Computed properties of Ni2Pd4Au3In3 (P3m1)

Ni2Pd4Au3In3 was modelled from Ni2Ag4Cu3Sn3 (P3m1; itself made from Cu3Sn by substitution) by replacing Ag by Pd, then replacing Sn by In, then replacing Cu by Au.

The geometry is from r2SCAN (VASP, 500 eV cutoff) under symmetry constraints. Single-point runs followed with LDA (GPAW). Values from PBEsol (VASP) and the machine-learned potential PET-OMat-S follow a separate relaxation.

Computing times, on virtual CPUs of a shared Intel Xeon server
Method | k-points | One run
r2SCAN (VASP) | 8×8×3 | not given
r2SCAN (GPAW) | 8×8×3 | 27 min on 8 CPUs
PBEsol (VASP) | 8×8×3 | not given
LDA (GPAW) | 8×8×3 | 5 min on 4 CPUs
rSCAN (VASP) | 8×8×3 | not given
PET-OMat-S | n/a | under 1 s on 1 CPU
One run is the wall time to compute the 12-atom cell from scratch, at fixed geometry with those k-points, plus any analysis of its bands, orbitals and charges, which differs between methods.

A machine-learned potential finds that this structure, once disturbed, distorts and gains at least 35 meV per atom. The properties listed below are for a state with no moment on Ni. The density of states is a broadened average over interpolated bands, and can be 20% or more from the value at the Fermi level itself.

The crystal is trigonal (P3m1). Its primitive cell in POSCAR format:
Ni2Pd4Au3In3
1.0
4.4719 0 0
-2.2359 3.8728 0
0 0 11.2383
Ni Au Pd In
2 3 4 3
Direct
0.6667 0.3333 0.0624
0.6667 0.3333 0.843
0 0 0.5099
0.3333 0.6667 0.4069
0.3333 0.6667 0.9102
0.3333 0.6667 0.1534
0 0 0.2567
0.6667 0.3333 0.6031
0 0 0.7667
0 0 0.0153
0.6667 0.3333 0.3032
0.3333 0.6667 0.6691

At 0 K, PET-OMat-S finds almost no stiffness against one strain.

Method | Formation energy (eV/atom) | Volume per atom (Å³) | Density of states within 0.4 eV of E_F (states/eV per atom)
r2SCAN | −0.246 | 16.22 | 0.53
PBEsol | −0.239 | 15.80 | 0.58
PET-OMat-S | −0.234 | 16.62 | n/a
LDA | n/a | n/a | 0.59

It has no band gap in r2SCAN, and the states at the Fermi level are mainly Ni d and Pd d.